Relaxed structures: V2O5

The amount of Cl in V2O5 was varied, by putting it in place of one O atom (site 1 of 3) in cells of 42, 28 and 14 atoms. In each cell the atoms and the lattice relaxed.

V2O5 (C2/c), relaxed in PBEsol:
{"group": "C2/c", "cell": {"a": 11.853, "b": 4.639, "c": 5.305, "beta": 103.68}, "sites": [["O", "4e", 0, 0.1152, 0.25], ["O", "8f", 0.1103, 0.4415, 0.9837], ["O", "8f", 0.2041, 0.0685, 0.6319], ["V", "8f", 0.1415, 0.2388, 0.2433]]}

Cl substituting for O (site 1 of 3) in V2O5 (C2/c), 3.33% Cl, spin-polarized, relaxed in PBEsol:
42
Lattice="1.2428 -4.6559 -5.2028 -4.7833 2.326 -5.2351 7.2671 2.3244 -5.1659" pbc="T T T"
O 3.411 -0.562 -14.265
O 5.351 -0.293 -12.318
V 1.11 1.231 -11.764
O 2.793 0.625 -11.711
V 4.452 1.211 -11.655
O 0.261 -0.286 -11.098
O 3.808 -2.082 -10.443
O 1.139 2.135 -10.4
O 3.827 2.569 -10.418
O -1.203 -2.049 -9.674
O 4.756 0.311 -9.723
V 3.876 -1.108 -9.127
O 2.182 -0.576 -9.082
V 0.458 3.538 -9.087
V 3.868 3.544 -9.077
V 0.477 -1.151 -9.039
O 5.593 -2.03 -8.479
O -0.415 0.266 -8.499
O 3.279 -2.592 -7.839
O -2.801 -0.195 -7.85
O 6.509 0.244 -7.786
O 3.196 2.068 -7.84
O 0.525 2.567 -7.768
O 0.526 -2.099 -7.707
O -1.768 2.046 -7.155
O 4.15 -0.295 -7.11
V -0.442 -3.457 -6.513
V 3.572 -3.436 -6.483
O 1.547 0.536 -6.506
V -0.143 1.113 -6.48
V 3.234 1.098 -6.514
O -1.054 -0.301 -5.887
O 4.881 2.044 -5.843
O -0.168 -2.598 -5.166
O 2.631 -2.119 -5.242
O -0.09 2.059 -5.144
O 3.533 0.283 -4.505
O 0.93 -0.585 -3.973
V -0.793 -1.079 -3.95
V 2.643 -1.134 -3.928
O -1.703 0.296 -3.325
Cl 0.321 0.127 -1.308

Cl substituting for O (site 1 of 3) in V2O5 (C2/c), 5% Cl, spin-polarized, relaxed in PBEsol:
28
Lattice="-6.0782 2.3325 -0.0701 1.211 4.6348 -5.2157 1.2232 -4.6642 -5.2387" pbc="T T T"
O 2.121 -0.6 -9.226
V -2.293 1.211 -9.22
O -0.509 0.236 -8.614
O -2.883 -0.231 -7.92
O 0.462 2.502 -7.844
O -1.915 2.039 -7.237
V -2.797 -1.223 -6.599
Cl 1.518 0.081 -6.557
V -0.484 1.199 -6.584
V -2.654 3.656 -6.483
O -1.201 -0.294 -5.917
O -1.05 4.366 -5.939
O -3.51 4.866 -5.331
O -0.12 -2.523 -5.25
O -3.492 0.222 -5.237
O -0.17 2.044 -5.238
O -2.553 -2.058 -4.568
O -2.495 2.613 -4.554
V -0.866 3.524 -3.951
V -0.79 -1.122 -3.923
V -3.445 1.209 -3.942
O -5.16 1.758 -3.933
O -1.687 0.275 -3.314
O -4.061 -0.193 -2.678
O -0.768 2.53 -2.619
O -3.152 2.055 -1.959
O -5.749 2.907 -1.356
V -1.313 1.194 -1.349

Cl substituting for O (site 1 of 3) in V2O5 (C2/c), 5% Cl, spin-polarized, relaxed in r2SCAN:
28
Lattice="-6.1202 2.3667 -0.0541 1.1951 4.6032 -5.2308 1.2483 -4.7282 -5.3295" pbc="T T T"
O 2.14 -0.689 -9.333
V -2.35 1.144 -9.325
O -0.494 0.134 -8.708
O -2.884 -0.284 -8.006
O 0.455 2.444 -7.908
O -1.918 1.987 -7.285
V -2.767 -1.272 -6.684
Cl 1.506 0.032 -6.655
V -0.507 1.182 -6.626
V -2.709 3.628 -6.524
O -1.221 -0.348 -5.983
O -1.033 4.35 -5.948
O -0.075 -2.598 -5.33
O -3.538 0.23 -5.269
O -0.178 1.983 -5.273
O -3.554 4.898 -5.34
O -2.543 -2.083 -4.627
O -2.527 2.618 -4.596
V -0.851 -1.159 -3.97
V -3.549 1.21 -3.991
O -5.196 1.773 -3.981
V -0.928 3.496 -3.956
O -1.654 0.216 -3.354
O -4.06 -0.175 -2.713
O -0.796 2.498 -2.642
O -3.191 2.086 -1.954
V -1.284 1.16 -1.299
O -5.772 2.925 -1.319

Cl substituting for O (site 1 of 3) in V2O5 (C2/c), 10% Cl, spin-polarized, relaxed in PBEsol:
14
Lattice="-0.0477 4.6463 0.015 1.1713 -0.0291 -5.3023 -6.2106 -2.2595 -0.1757" pbc="T T T"
O -3.686 0.177 -5.343
O -2.666 2.579 -4.652
V -3.709 1.236 -4.068
O -5.361 1.766 -4.137
V -0.978 3.529 -4.058
O -1.781 0.213 -3.444
O -4.206 -0.109 -2.694
O -0.857 2.475 -2.742
O -3.237 2.152 -2.054
V -1.632 1.351 -1.483
V -3.932 -1.008 -1.341
Cl 0.283 0.095 -1.321
O -2.449 -0.203 -0.733
O -1.423 2.195 -0.116
